Crystal record: CaCr4O7 (C2/c)

The starting structure is that of SrAl4O7 (C2/c), with Al replaced by Cr, and Sr replaced by Ca.

Method
VASP relaxed the atoms and the lattice in PBE+U, with PBE PAW potentials (O, Ca_pv, Cr_pv), a 520 eV cutoff, Gaussian smearing of 0.05 eV, U = 3.7 eV on Cr d and 3×3×5 k-points along the computed cell's own vectors. r2SCAN was run once at that geometry, with no U, from the same starting spins. Its potential for Cr has the 3p shell in the core. The spins are collinear and spin–orbit coupling is left out, so no moment has an orbital part. An atom's moment is the part within a sphere round it, so the atoms' moments needn't add up to the cell's. In a test, such moments on V to Ni lay typically 0.2 to 0.4 μB from measured ordered moments. In a test, a search of spin orders like the one below ended with antiparallel spins for three in four known antiferromagnets, and with parallel ones for seven in eight ferromagnets.

Computing times, on virtual CPUs of a shared Intel Xeon server
Method | k-points | Work | Runs | Total CPU time
PBE+U (VASP) | 3×3×5 | 1 cell of 24 atoms, relaxed | 6 | 3.8 h
r2SCAN (VASP) | 3×3×5 | 1 cell of 24 atoms, fixed geometry | 1 | 66 min
A total includes any relaxation, mostly from another method's geometry, and further runs for band edges, spin states, other properties or references, whose cells and meshes can differ.

A machine-learned potential finds that the relaxed structure, once disturbed, distorts and gains about 161 meV per atom or more. The PBE+U formation energy is against the pure elements, each relaxed by the same method but with no U on Cr. It includes the fitted corrections of Wang et al. (2021) that the Materials Project uses: −0.687 eV for each O and −1.999 eV for each Cr. In a test on known compounds, such values lay typically 0.05 eV per atom from measured enthalpies, and over 0.18 in one case of ten. It doesn't show whether the crystal is stable against other compounds.

Structure
The crystal is monoclinic (C2/c). Its 24-atom cell in JSON:
{"lattice_angstrom": [[6.7932, -4.9561, 0.1115], [6.7932, 4.9561, 0.1115], [-1.5204, 0.0, 5.101]], "species": ["O", "O", "O", "O", "O", "O", "O", "O", "O", "O", "O", "O", "O", "O", "Ca", "Ca", "Cr", "Cr", "Cr", "Cr", "Cr", "Cr", "Cr", "Cr"], "fractional": [[0.3895, 0.2568, 0.9978], [0.7432, 0.6105, 0.5022], [0.6105, 0.7432, 0.0022], [0.2568, 0.3895, 0.4978], [0.6497, 0.1284, 0.4121], [0.8716, 0.3503, 0.0879], [0.3503, 0.8716, 0.5879], [0.1284, 0.6497, 0.9121], [0.8481, 0.9215, 0.9584], [0.0785, 0.1519, 0.5416], [0.5483, 0.4517, 0.75], [0.4517, 0.5483, 0.25], [0.9215, 0.8481, 0.4584], [0.1519, 0.0785, 0.0416], [0.1286, 0.8714, 0.25], [0.8714, 0.1286, 0.75], [0.4751, 0.3278, 0.3711], [0.6722, 0.5249, 0.1289], [0.5249, 0.6722, 0.6289], [0.3278, 0.4751, 0.8711], [0.7203, 0.9127, 0.2046], [0.0873, 0.2797, 0.2954], [0.2797, 0.0873, 0.7954], [0.9127, 0.7203, 0.7046]]}

Spin moments in μB, in the same order of atoms:
PBE+U: −0.05 −0.05 −0.05 −0.05 −0.05 −0.05 −0.05 −0.05 −0.05 −0.05 −0.04 −0.04 −0.05 −0.05 0.02 0.02 2.97 2.97 2.97 2.97 2.96 2.96 2.96 2.96
r2SCAN: −0.02 −0.02 −0.02 −0.02 −0.02 −0.02 −0.02 −0.02 −0.02 −0.02 −0.01 −0.01 −0.02 −0.02 0.03 0.03 2.93 2.93 2.93 2.93 2.88 2.88 2.88 2.88

Results
Net spin moment of the 24-atom cell: PBE+U gives 24.00 μB, r2SCAN gives 24.00 μB
Formation energy: PBE+U gives −2.235 eV/atom
Volume: PBE+U gives 14.38 Å³ per atom

In PBE+U the state given has parallel spins, and a gap at the computed k-points. Its spins started with sizes of 4 μB on Cr. The crystal was first relaxed from a start with parallel spins, and two other patterns of signs were then tried at that geometry. The first state is the one given. The nearest other had antiparallel spins that cancel, and lay 29 meV per atom of Cr above it. An order that wasn't tried may lie lower. The relaxation kept the symmetry of the atoms and their starting spins. Any distortions of under 0.02 Å were then averaged out.